Relaxed structures: IrRh2Zn

One point defect at a time was put into IrRh2Zn: Rh-on-Zn antisite; Ir-on-Rh antisite (site 1 of 2); Rh vacancy (site 2 of 2). The perfect cell has 32 atoms. Its lattice was held, and the atoms relaxed.

A neutral Rh-on-Zn antisite in IrRh2Zn (I-4m2), 32-atom cell, relaxed in r2SCAN:
{"group": "I-4m2", "cell": {"a": 7.622, "c": 15.108}, "sites": [["Ir", "8i", 0, 0.2508, 0.6252], ["Ir", "8i", 0, 0.2513, 0.1257], ["Rh", "2a", 0, 0, 0], ["Rh", "2b", 0, 0, 0.5], ["Rh", "2d", 0, 0.5, 0.75], ["Rh", "4f", 0, 0.5, 0.0004], ["Rh", "8h", 0.2484, 0.2516, 0.75], ["Rh", "8i", 0, 0.248, 0.8751], ["Rh", "8i", 0, 0.2501, 0.3741], ["Zn", "2c", 0, 0.5, 0.25], ["Zn", "4e", 0, 0, 0.2502], ["Zn", "8g", 0.2497, 0.2497, 0.5]]}

A neutral Ir-on-Rh antisite (site 1 of 2) in IrRh2Zn (I-4m2), 32-atom cell, relaxed in r2SCAN:
{"group": "I-4m2", "cell": {"a": 7.622, "c": 15.108}, "sites": [["Ir", "2b", 0, 0, 0.5], ["Ir", "2c", 0, 0.5, 0.25], ["Ir", "2d", 0, 0.5, 0.75], ["Ir", "4e", 0, 0, 0.2493], ["Ir", "8g", 0.2494, 0.2494, 0.5], ["Rh", "2a", 0, 0, 0], ["Rh", "4f", 0, 0.5, 0.5005], ["Rh", "8h", 0.25, 0.25, 0.75], ["Rh", "8i", 0, 0.2486, 0.6253], ["Rh", "8i", 0, 0.2499, 0.1247], ["Zn", "8i", 0, 0.2505, 0.8752], ["Zn", "8i", 0, 0.2514, 0.3743]]}

A neutral Rh vacancy (site 2 of 2) in IrRh2Zn (I-4m2), 32-atom cell, relaxed in r2SCAN:
{"group": "I-4m2", "cell": {"a": 7.622, "c": 15.108}, "sites": [["Ir", "8i", 0, 0.2509, 0.6235], ["Ir", "8i", 0, 0.2525, 0.127], ["Rh", "2b", 0, 0, 0.5], ["Rh", "4f", 0, 0.5, 0.0006], ["Rh", "8h", 0.248, 0.252, 0.75], ["Rh", "8i", 0, 0.2458, 0.8756], ["Rh", "8i", 0, 0.2483, 0.3756], ["Zn", "2c", 0, 0.5, 0.25], ["Zn", "2d", 0, 0.5, 0.75], ["Zn", "4e", 0, 0, 0.2504], ["Zn", "8g", 0.242, 0.242, 0]]}
